Relaxed structures: HfTiNi4

In HfTiNi4, a fraction x of the Ni atoms was replaced by W. Every composition used one cell of 6 atoms with 4 of these sites, and the atoms and the lattice relaxed.

HfTiNi4 (F-43m), relaxed in MS1 (VASP):
{"group": "F-43m", "cell": {"a": 6.725}, "sites": [["Hf", "4a", 0, 0, 0], ["Ni", "16e", 0.1245, 0.1245, 0.6245], ["Ti", "4c", 0.25, 0.25, 0.25]]}

HfTiNi4 (F-43m), relaxed in HSE12s (our DFT code):
{"group": "F-43m", "cell": {"a": 6.751}, "sites": [["Hf", "4a", 0, 0, 0], ["Ni", "16e", 0.1243, 0.1243, 0.6243], ["Ti", "4c", 0.25, 0.25, 0.25]]}

HfTiNi3W (R3m), relaxed in PBEsol (our DFT code):
{"group": "R3m", "cell": {"a": 4.893, "c": 12.074}, "sites": [["Hf", "3a", 0, 0, 0.0008], ["Ni", "9b", 0.1669, 0.3338, 0.4568], ["Ti", "3a", 0, 0, 0.2571], ["W", "3a", 0, 0, 0.6217]]}

HfTiNi3W (R3m), relaxed in MS1 (VASP):
{"group": "R3m", "cell": {"a": 4.888, "c": 12.096}, "sites": [["Hf", "3a", 0, 0, 0.0006], ["Ni", "9b", 0.1668, 0.3337, 0.4571], ["Ti", "3a", 0, 0, 0.2558], ["W", "3a", 0, 0, 0.6221]]}

HfTiNi3W (R3m), relaxed in HSE06 (our DFT code):
{"group": "R3m", "cell": {"a": 4.938, "c": 12.04}, "sites": [["Hf", "3a", 0, 0, 0.9978], ["Ni", "9b", 0.0009, 0.5005, 0.8772], ["Ti", "3a", 0, 0, 0.7403], ["W", "3a", 0, 0, 0.3803]]}

HfTiNi2W2 (Imm2), relaxed in PBEsol (our DFT code):
{"group": "Imm2", "cell": {"a": 4.956, "b": 4.993, "c": 7.321}, "sites": [["Hf", "2a", 0, 0, 0.0003], ["Ni", "4c", 0.245, 0, 0.629], ["Ti", "2b", 0, 0.5, 0.7418], ["W", "4d", 0, 0.2484, 0.375]]}

HfTiNi2W2 (Imm2), relaxed in MS1 (VASP):
{"group": "Imm2", "cell": {"a": 4.95, "b": 4.997, "c": 7.344}, "sites": [["Hf", "2a", 0, 0, 0.0011], ["Ni", "4c", 0.2458, 0, 0.6281], ["Ti", "2b", 0, 0.5, 0.7425], ["W", "4d", 0, 0.2489, 0.3751]]}

HfTiNi2W2 (Imm2), relaxed in HSE06 (our DFT code):
{"group": "Imm2", "cell": {"a": 4.952, "b": 4.989, "c": 7.462}, "sites": [["Hf", "2a", 0, 0, 0.9989], ["Ni", "4d", 0, 0.2399, 0.3666], ["Ti", "2b", 0, 0.5, 0.7677], ["W", "4c", 0.2479, 0, 0.6251]]}

HfTiNi2W2 (Imm2), relaxed in HSE12s (our DFT code):
{"group": "Imm2", "cell": {"a": 4.94, "b": 4.984, "c": 7.465}, "sites": [["Hf", "2a", 0, 0, 0.9978], ["Ni", "4d", 0, 0.241, 0.3676], ["Ti", "2b", 0, 0.5, 0.7675], ["W", "4c", 0.2483, 0, 0.6248]]}

HfTiNiW3 (R3m), relaxed in PBEsol (our DFT code):
{"group": "R3m", "cell": {"a": 5.143, "c": 12.759}, "sites": [["Hf", "3a", 0, 0, 0.9983], ["Ni", "3a", 0, 0, 0.6251], ["Ti", "3a", 0, 0, 0.2513], ["W", "9b", 0.0005, 0.5002, 0.1251]]}

HfTiNiW3 (R3m), relaxed in MS1 (VASP):
{"group": "R3m", "cell": {"a": 5.148, "c": 12.782}, "sites": [["Hf", "3a", 0, 0, 0.9985], ["Ni", "3a", 0, 0, 0.6249], ["Ti", "3a", 0, 0, 0.2515], ["W", "9b", 0.0003, 0.5001, 0.125]]}

HfTiNiW3 (R3m), relaxed in HSE06 (our DFT code):
{"group": "R3m", "cell": {"a": 5.161, "c": 12.838}, "sites": [["Hf", "3a", 0, 0, 0.9985], ["Ni", "3a", 0, 0, 0.6249], ["Ti", "3a", 0, 0, 0.2513], ["W", "9b", 0.0003, 0.5001, 0.1251]]}

HfTiW4 (F-43m), relaxed in PBEsol (our DFT code):
{"group": "F-43m", "cell": {"a": 7.474}, "sites": [["Hf", "4a", 0, 0, 0], ["Ti", "4c", 0.25, 0.25, 0.25], ["W", "16e", 0.1249, 0.1249, 0.6249]]}

HfTiW4 (F-43m), relaxed in MS1 (VASP):
{"group": "F-43m", "cell": {"a": 7.482}, "sites": [["Hf", "4a", 0, 0, 0], ["Ti", "4c", 0.25, 0.25, 0.25], ["W", "16e", 0.125, 0.125, 0.625]]}

HfTiW4 (F-43m), relaxed in HSE06 (our DFT code):
{"group": "F-43m", "cell": {"a": 7.507}, "sites": [["Hf", "4a", 0, 0, 0], ["Ti", "4c", 0.25, 0.25, 0.25], ["W", "16e", 0.1249, 0.1249, 0.6249]]}

HfTiW4 (F-43m), relaxed in HSE12s (our DFT code):
{"group": "F-43m", "cell": {"a": 7.501}, "sites": [["Hf", "4a", 0, 0, 0], ["Ti", "4c", 0.25, 0.25, 0.25], ["W", "16e", 0.1249, 0.1249, 0.6249]]}
